Relaxed structures: CaYO2Cl

Films of CaYO2Cl with (010) faces were cut to different thicknesses. Each has the bulk's composition, and bare surfaces. Indices refer to the conventional cell of the ordered crystal (C2/m). The in-plane lattice was held at the bulk's, and all atoms relaxed.

CaYO2Cl (C2/m), relaxed in r2SCAN+D3(BJ)-ATM:
{"group": "C2/m", "cell": {"a": 12.09, "b": 3.955, "c": 7.899, "beta": 98.25}, "sites": [["Ca", "4i", 0.1003, 0, 0.2974], ["Cl", "4i", 0.1516, 0, 0.6496], ["O", "4i", 0.0396, 0.5, 0.1839], ["O", "4i", 0.181, 0, 0.0622], ["Y", "4i", 0.1331, 0.5, 0.9514]]}

The (010) surface of CaYO2Cl (C2/m), 3.9 Å film, relaxed in HSE06:
20
Lattice="7.9475 -0.0193 0 -1.6983 12.0044 0 0 0 14.97" pbc="T T F"
Cl 2.105 4.448 6.371
Cl 4.145 7.538 6.371
O 6.68 3.586 6.458
O -0.431 8.399 6.458
O 1.293 0.488 6.594
O 4.957 11.497 6.594
Ca 4.811 4.674 6.708
Ca 1.438 7.311 6.708
Y 7.356 1.536 6.78
Y -1.107 10.449 6.78
Y -0.258 4.447 8.19
Y 6.507 7.538 8.19
Ca 2.287 1.309 8.262
Ca 3.962 10.676 8.262
O 5.806 5.495 8.376
O 0.444 6.49 8.376
O 0.418 2.397 8.512
O 5.831 9.588 8.512
Cl 4.994 1.535 8.599
Cl 1.255 10.45 8.599

The (010) surface of CaYO2Cl (C2/m), 3.9 Å film, relaxed in PBEsol:
20
Lattice="7.8346 0.0001 0 -1.6449 11.9808 0 0 0 14.97" pbc="T T F"
Cl 2.051 4.464 6.383
Cl 4.139 7.517 6.383
O 6.594 3.612 6.461
O -0.404 8.369 6.461
O 1.287 0.499 6.582
O 4.902 11.482 6.582
Ca 4.743 4.703 6.714
Ca 1.446 7.278 6.714
Y 7.24 1.553 6.782
Y -1.05 10.428 6.782
Y -0.228 4.438 8.188
Y 6.418 7.543 8.188
Ca 2.269 1.288 8.255
Ca 3.921 10.693 8.255
O 5.725 5.491 8.388
O 0.465 6.489 8.388
O 0.419 2.379 8.509
O 5.771 9.602 8.509
Cl 4.962 1.527 8.587
Cl 1.228 10.454 8.587

The (010) surface of CaYO2Cl (C2/m), 3.9 Å film, relaxed in r2SCAN:
20
Lattice="7.9259 -0.0166 0 -1.6897 12.0172 0 0 0 14.97" pbc="T T F"
Cl 2.095 4.435 6.428
Cl 4.142 7.565 6.428
O 6.677 3.619 6.459
O -0.441 8.381 6.459
O 1.295 0.496 6.558
O 4.941 11.505 6.558
Ca 4.8 4.686 6.733
Ca 1.437 7.315 6.733
Y 7.331 1.546 6.753
Y -1.095 10.455 6.753
Ca 2.281 1.306 8.237
Y -0.25 4.446 8.217
Y 6.486 7.555 8.217
Ca 3.955 10.694 8.237
O 5.786 5.496 8.412
O 0.45 6.504 8.412
Cl 4.986 1.557 8.542
O 0.404 2.373 8.511
O 5.832 9.628 8.511
Cl 1.25 10.444 8.542

The (010) surface of CaYO2Cl (C2/m), 3.9 Å film, relaxed in r2SCAN+D3(BJ)-ATM:
20
Lattice="7.8935 -0.0182 0 -1.6852 11.9777 0 0 0 14.97" pbc="T T F"
Cl 2.08 4.41 6.432
Cl 4.128 7.549 6.432
O 1.298 0.492 6.542
O 6.652 3.619 6.461
O -0.444 8.34 6.461
O 4.91 11.468 6.542
Y 7.304 1.544 6.737
Ca 4.776 4.681 6.737
Ca 1.433 7.279 6.737
Y -1.096 10.416 6.737
Ca 2.275 1.29 8.233
Y -0.253 4.427 8.233
Y 6.461 7.533 8.233
Ca 3.933 10.67 8.233
O 5.753 5.479 8.428
O 0.455 6.481 8.428
Cl 4.97 1.56 8.538
O 0.399 2.351 8.509
O 5.809 9.608 8.509
Cl 1.238 10.399 8.538

The (010) surface of CaYO2Cl (C2/m), 5.9 Å film, relaxed in HSE06:
30
Lattice="7.9475 -0.0193 0 -1.6983 12.0044 0 0 0 16.94" pbc="T T F"
Cl 2.138 4.466 6.309
Cl 4.111 7.52 6.309
O 1.36 0.248 6.52
Y 7.589 1.601 6.498
O 6.79 3.636 6.548
O -0.541 8.349 6.548
Y -1.34 10.384 6.498
O 4.89 11.738 6.52
Ca 4.899 4.699 6.644
Ca 1.351 7.286 6.644
Ca 2.243 0.845 8.47
Cl 4.666 2.011 8.47
O 0.331 2.126 8.47
Y -0.271 4.358 8.47
O 5.747 5.52 8.47
O 0.502 6.465 8.47
Y 6.52 7.627 8.47
O 5.919 9.859 8.47
Cl 1.584 9.974 8.47
Ca 4.006 11.14 8.47
Ca 4.899 4.699 10.296
Ca 1.351 7.286 10.296
O 1.36 0.248 10.42
Y 7.589 1.601 10.442
O 6.79 3.636 10.392
O -0.541 8.349 10.392
Y -1.34 10.384 10.442
O 4.89 11.738 10.42
Cl 2.138 4.466 10.631
Cl 4.111 7.52 10.631

The (010) surface of CaYO2Cl (C2/m), 5.9 Å film, relaxed in PBEsol:
30
Lattice="7.8346 0.0001 0 -1.6449 11.9808 0 0 0 16.94" pbc="T T F"
Cl 2.14 4.42 6.417
Cl 4.049 7.561 6.417
O 1.328 0.376 6.543
O 6.679 3.68 6.54
O -0.489 8.3 6.54
O 4.861 11.605 6.543
Y 7.357 1.583 6.558
Ca 4.851 4.811 6.618
Ca 1.338 7.17 6.618
Y -1.168 10.398 6.558
Ca 2.23 1.01 8.47
Cl 4.829 1.809 8.47
O 0.285 2.152 8.47
Y -0.259 4.345 8.47
O 5.665 5.537 8.47
O 0.525 6.444 8.47
Y 6.449 7.636 8.47
O 5.905 9.829 8.47
Cl 1.36 10.171 8.47
Ca 3.96 10.971 8.47
Ca 4.851 4.811 10.322
Ca 1.338 7.17 10.322
O 1.328 0.376 10.397
Y 7.357 1.583 10.382
O 6.679 3.68 10.4
O -0.489 8.3 10.4
Y -1.168 10.398 10.382
O 4.861 11.605 10.397
Cl 2.14 4.42 10.523
Cl 4.049 7.561 10.523

The (010) surface of CaYO2Cl (C2/m), 5.9 Å film, relaxed in r2SCAN:
30
Lattice="7.9259 -0.0166 0 -1.6897 12.0172 0 0 0 16.94" pbc="T T F"
Cl 2.131 4.445 6.392
Cl 4.105 7.555 6.392
O 1.362 0.287 6.521
Y 7.532 1.598 6.505
O 6.778 3.662 6.532
O -0.542 8.339 6.532
Y -1.296 10.402 6.505
O 4.875 11.713 6.521
Ca 4.891 4.72 6.641
Ca 1.345 7.28 6.641
Ca 2.248 0.903 8.47
Cl 4.739 1.97 8.47
O 0.313 2.13 8.47
Y -0.248 4.366 8.47
O 5.733 5.517 8.47
O 0.503 6.483 8.47
Y 6.485 7.635 8.47
O 5.923 9.871 8.47
Cl 1.497 10.031 8.47
Ca 3.988 11.098 8.47
Ca 4.891 4.72 10.299
Ca 1.345 7.28 10.299
O 1.362 0.287 10.419
Y 7.532 1.598 10.435
O 6.778 3.662 10.408
O -0.542 8.339 10.408
Y -1.296 10.402 10.435
O 4.875 11.713 10.419
Cl 2.131 4.445 10.548
Cl 4.105 7.555 10.548

The (010) surface of CaYO2Cl (C2/m), 5.9 Å film, relaxed in r2SCAN+D3(BJ)-ATM:
30
Lattice="7.8935 -0.0182 0 -1.6852 11.9777 0 0 0 16.94" pbc="T T F"
Cl 2.101 4.431 6.39
Cl 4.107 7.529 6.39
O 1.371 0.246 6.511
Y 7.54 1.604 6.487
O 6.757 3.644 6.534
O -0.549 8.315 6.534
Y -1.332 10.356 6.487
O 4.837 11.714 6.511
Ca 4.858 4.673 6.655
Ca 1.35 7.286 6.655
Ca 2.239 0.84 8.47
Cl 4.659 2.031 8.47
O 0.328 2.105 8.47
Y -0.236 4.354 8.47
O 5.707 5.49 8.47
O 0.501 6.469 8.47
Y 6.445 7.606 8.47
Cl 1.549 9.928 8.47
O 5.88 9.854 8.47
Ca 3.969 11.119 8.47
Ca 4.858 4.673 10.285
Ca 1.35 7.286 10.285
O 1.371 0.246 10.429
O 6.757 3.644 10.406
O -0.549 8.315 10.406
O 4.837 11.714 10.429
Y 7.54 1.604 10.453
Cl 2.101 4.431 10.55
Cl 4.107 7.529 10.55
Y -1.332 10.356 10.453

The (010) surface of CaYO2Cl (C2/m), 7.9 Å film, relaxed in HSE06:
40
Lattice="7.9475 -0.0193 0 -1.6983 12.0044 0 0 0 18.9099" pbc="T T F"
Cl 2.111 4.435 6.336
Cl 4.138 7.55 6.336
O 1.319 0.415 6.529
O 6.699 3.633 6.498
O -0.45 8.352 6.498
O 4.93 11.57 6.529
Y 7.419 1.552 6.563
Y -1.17 10.433 6.563
Ca 4.842 4.736 6.656
Ca 1.407 7.249 6.656
Ca 2.183 1.09 8.438
Y -0.3 4.37 8.365
Y 6.549 7.615 8.365
Ca 4.066 10.895 8.438
Cl 4.831 1.787 8.52
O 0.186 2.158 8.495
O 5.73 5.544 8.458
O 0.519 6.442 8.458
O 6.063 9.827 8.495
Cl 1.419 10.198 8.52
O 6.912 3.825 10.415
Cl 2.268 4.196 10.39
Cl 3.982 7.789 10.39
O -0.663 8.16 10.415
O 1.368 0.439 10.452
Y 7.399 1.613 10.545
Ca 4.915 4.893 10.472
Ca 1.334 7.093 10.472
Y -1.149 10.373 10.545
O 4.881 11.546 10.452
Ca 2.256 1.247 12.254
Y -0.321 4.431 12.347
Y 6.57 7.554 12.347
Ca 3.993 10.738 12.254
O 0.399 2.349 12.412
O 5.779 5.568 12.381
O 0.47 6.417 12.381
O 5.85 9.636 12.412
Cl 4.987 1.548 12.574
Cl 1.262 10.437 12.574

The (010) surface of CaYO2Cl (C2/m), 7.9 Å film, relaxed in PBEsol:
40
Lattice="7.8346 0.0001 0 -1.6449 11.9808 0 0 0 18.9099" pbc="T T F"
Cl 2.075 4.427 6.413
Cl 4.114 7.553 6.413
O 6.619 3.659 6.515
O -0.429 8.321 6.515
O 1.311 0.436 6.551
Y 7.291 1.564 6.601
Y -1.101 10.417 6.601
O 4.878 11.545 6.551
Ca 4.784 4.764 6.674
Ca 1.406 7.217 6.674
Ca 2.175 1.106 8.443
Y -0.259 4.366 8.376
Y 6.449 7.615 8.376
Ca 4.015 10.875 8.443
Cl 4.824 1.776 8.519
O 0.203 2.159 8.508
O 5.653 5.538 8.474
O 0.537 6.443 8.474
O 5.987 9.822 8.508
Cl 1.366 10.205 8.519
O 1.359 0.453 10.436
O 6.809 3.831 10.402
Cl 2.188 4.214 10.391
Cl 4.001 7.767 10.391
O -0.62 8.15 10.402
O 4.831 11.528 10.436
Y 7.271 1.624 10.534
Ca 4.838 4.885 10.467
Ca 1.352 7.096 10.467
Y -1.082 10.357 10.534
Ca 2.229 1.227 12.236
Ca 3.961 10.754 12.236
Y -0.279 4.427 12.309
Y 6.468 7.554 12.309
O 0.394 2.331 12.395
O 5.701 5.554 12.359
O 0.489 6.427 12.359
O 5.796 9.65 12.395
Cl 4.937 1.563 12.497
Cl 1.253 10.418 12.497

The (010) surface of CaYO2Cl (C2/m), 7.9 Å film, relaxed in r2SCAN:
40
Lattice="7.9259 -0.0166 0 -1.6897 12.0172 0 0 0 18.9099" pbc="T T F"
Cl 2.096 4.419 6.405
Cl 4.141 7.581 6.405
O 1.323 0.427 6.523
O 6.689 3.655 6.491
O -0.453 8.345 6.491
O 4.913 11.573 6.523
Y 7.387 1.557 6.562
Y -1.15 10.443 6.562
Ca 4.828 4.739 6.671
Ca 1.409 7.261 6.671
Ca 2.186 1.115 8.43
Y -0.278 4.379 8.37
Y 6.515 7.622 8.37
Ca 4.05 10.885 8.43
Cl 4.846 1.8 8.511
O 0.186 2.16 8.493
O 5.71 5.54 8.473
O 0.526 6.461 8.473
O 6.05 9.84 8.493
Cl 1.39 10.201 8.511
O 1.371 0.452 10.437
O 6.895 3.832 10.417
Cl 2.235 4.192 10.399
Cl 4.001 7.808 10.399
O -0.659 8.169 10.417
O 4.865 11.548 10.437
Y 7.359 1.613 10.54
Ca 4.895 4.877 10.48
Ca 1.341 7.124 10.48
Y -1.123 10.387 10.54
Ca 2.254 1.253 12.239
Ca 3.983 10.748 12.239
Y -0.306 4.435 12.348
Y 6.542 7.566 12.348
O 0.392 2.336 12.418
O 5.758 5.565 12.387
O 0.478 6.436 12.387
O 5.844 9.664 12.418
Cl 4.985 1.573 12.505
Cl 1.251 10.428 12.505

The (010) surface of CaYO2Cl (C2/m), 7.9 Å film, relaxed in r2SCAN+D3(BJ)-ATM:
40
Lattice="7.8935 -0.0182 0 -1.6852 11.9777 0 0 0 18.9099" pbc="T T F"
Cl 2.081 4.391 6.421
Cl 4.127 7.569 6.421
O 1.326 0.426 6.519
O 6.662 3.648 6.49
O -0.454 8.311 6.49
O 4.883 11.533 6.519
Y 7.357 1.553 6.557
Y -1.148 10.406 6.557
Ca 4.801 4.72 6.68
Ca 1.407 7.239 6.68
Ca 2.182 1.116 8.427
Y -0.275 4.365 8.374
Y 6.483 7.595 8.374
Ca 4.026 10.843 8.427
Cl 4.829 1.806 8.521
O 0.183 2.15 8.491
O 5.679 5.518 8.48
O 0.529 6.441 8.48
O 6.025 9.809 8.491
Cl 1.379 10.153 8.521
O 1.371 0.453 10.43
O 6.867 3.82 10.419
Cl 2.222 4.164 10.389
Cl 3.987 7.795 10.389
O -0.659 8.139 10.419
O 4.837 11.507 10.43
Y 7.326 1.606 10.536
Ca 4.868 4.854 10.482
Ca 1.34 7.105 10.482
Y -1.117 10.354 10.536
Ca 2.25 1.25 12.23
Ca 3.958 10.709 12.23
O 0.388 2.322 12.42
Y -0.306 4.417 12.352
O 5.725 5.544 12.391
O 0.483 6.415 12.391
Y 6.514 7.542 12.352
O 5.82 9.637 12.42
Cl 4.97 1.58 12.489
Cl 1.239 10.38 12.489
